Crystal record: Zr2TeSe3 (Pmn21)

This crystal was derived from Zr2SSe3 (Pmn21) by replacing S by Te.

We optimised the atoms and lattice with plane-wave r2SCAN+D3(BJ) in VASP, keeping the symmetry. We then ran the hybrid HSE06+D3(BJ) (VASP) on the result. For comparison we relaxed it with rev-vdW-DF2 (Quantum ESPRESSO).

Computing times, on virtual CPUs of a shared Intel Xeon server
Method | k-points | One run
r2SCAN+D3(BJ) (VASP) | 6×4×2 | not given
r2SCAN+D3(BJ) (GPAW) | 6×4×2 | 16 min on 8 CPUs
rev-vdW-DF2 (Quantum ESPRESSO) | 6×4×2 | not given
r2SCAN0 (VASP) | 4×2×1 | not given
HSE06+D3(BJ) (VASP) | 4×2×1 | not given
One run is the wall time to compute the 12-atom cell from scratch, at fixed geometry with those k-points, plus any analysis of its bands, orbitals and charges, which differs between methods.

Spin-orbit coupling is left out of the properties listed below, though the crystal holds Te.

Property | Method and value
Band gap (eV) | r2SCAN+D3(BJ) gives 0.19, HSE06+D3(BJ) gives 0.48, rev-vdW-DF2 gives 0.00
Formation energy (eV/atom) | r2SCAN+D3(BJ) gives −1.433, rev-vdW-DF2 gives −1.236
Volume per atom (Å³) | r2SCAN+D3(BJ) gives 27.67, rev-vdW-DF2 gives 27.28

r2SCAN0 typically makes a semiconductor's gap 0.7 eV too wide. The hybrid r2SCAN0 in the program VASP disagrees on the band gap, giving 1.35 eV. The machine-learned potential PET-OMAD-S+D3(BJ) disagrees on the volume per atom, giving 23.99 Å³. LMBJ in the program VASP has no result, as it failed a test of convergence.

At 0 K, the machine-learned potential PET-OMAD-S+D3(BJ) finds no imaginary vibration in a supercell of 48 atoms.

data_Zr2TeSe3
_symmetry_space_group_name_H-M 'Pmn21'
_symmetry_Int_Tables_number 31
_cell_length_a 3.85
_cell_length_b 6.639
_cell_length_c 12.989
_cell_angle_alpha 90
_cell_angle_beta 90
_cell_angle_gamma 90
loop_
_atom_site_label
_atom_site_fract_x
_atom_site_fract_y
_atom_site_fract_z
Te1 0 0.0861 0.6324
Se1 0 0.4157 0.1101
Se2 0 0.7487 0.8735
Se3 0 0.754 0.3723
Zr1 0 0.085 0.9895
Zr2 0 0.4228 0.4904